Relaxed structures: TiNiGe

One point defect at a time was put into TiNiGe: Ni vacancy; Ge vacancy. The perfect cell has 24 atoms. Its lattice was held, and the atoms relaxed.

A neutral Ni vacancy in TiNiGe (Pnma), 24-atom cell, relaxed in PBEsol (VASP):
23
Lattice="-6.177 3.7094 0 6.177 3.7094 0 0 3.7094 -7.0741" pbc="T T T"
Ni -2.21 8.305 -6.629
Ni 3.967 8.387 -6.629
Ge 1.593 4.643 -6.236
Ge 1.593 8.34 -6.236
Ti -0.203 6.492 -5.735
Ti -0.146 10.201 -5.734
Ti -3.213 6.492 -4.863
Ti 2.956 6.492 -4.903
Ge -1.453 4.537 -4.298
Ge -1.453 8.446 -4.298
Ni 0.89 4.682 -3.98
Ni 0.89 8.301 -3.98
Ni -0.861 6.492 -3.106
Ge 1.357 2.782 -2.747
Ge 1.551 6.492 -2.686
Ti 3.196 4.559 -2.184
Ti -2.981 4.715 -2.184
Ti 0.146 0.908 -1.34
Ti 0.146 4.656 -1.34
Ge -1.582 2.782 -0.983
Ge -1.6 6.492 -0.81
Ni 2.207 2.782 -0.451
Ni -3.933 2.782 -0.422

A neutral Ge vacancy in TiNiGe (Pnma), 24-atom cell, relaxed in PBEsol (VASP):
23
Lattice="-6.177 3.7094 0 6.177 3.7094 0 0 3.7094 -7.0741" pbc="T T T"
Ni -2.214 8.342 -6.64
Ni 3.963 8.35 -6.64
Ge 1.599 4.625 -6.243
Ge 1.599 8.358 -6.243
Ti -0.156 6.492 -5.723
Ti -0.144 10.201 -5.729
Ti -3.233 6.492 -4.872
Ti 2.84 6.492 -4.799
Ge -1.504 4.633 -4.365
Ge -1.504 8.35 -4.365
Ni 0.917 4.819 -3.915
Ni 0.917 8.164 -3.915
Ni -0.935 2.782 -3.103
Ni -0.813 6.492 -3.096
Ge 1.442 2.782 -2.742
Ti -3.016 4.586 -2.167
Ti 3.161 4.688 -2.167
Ti -5.967 4.476 -1.41
Ti 0.21 4.798 -1.41
Ge -1.522 2.782 -0.857
Ge -1.627 6.492 -0.859
Ni -3.922 2.782 -0.509
Ni 2.226 2.782 -0.441
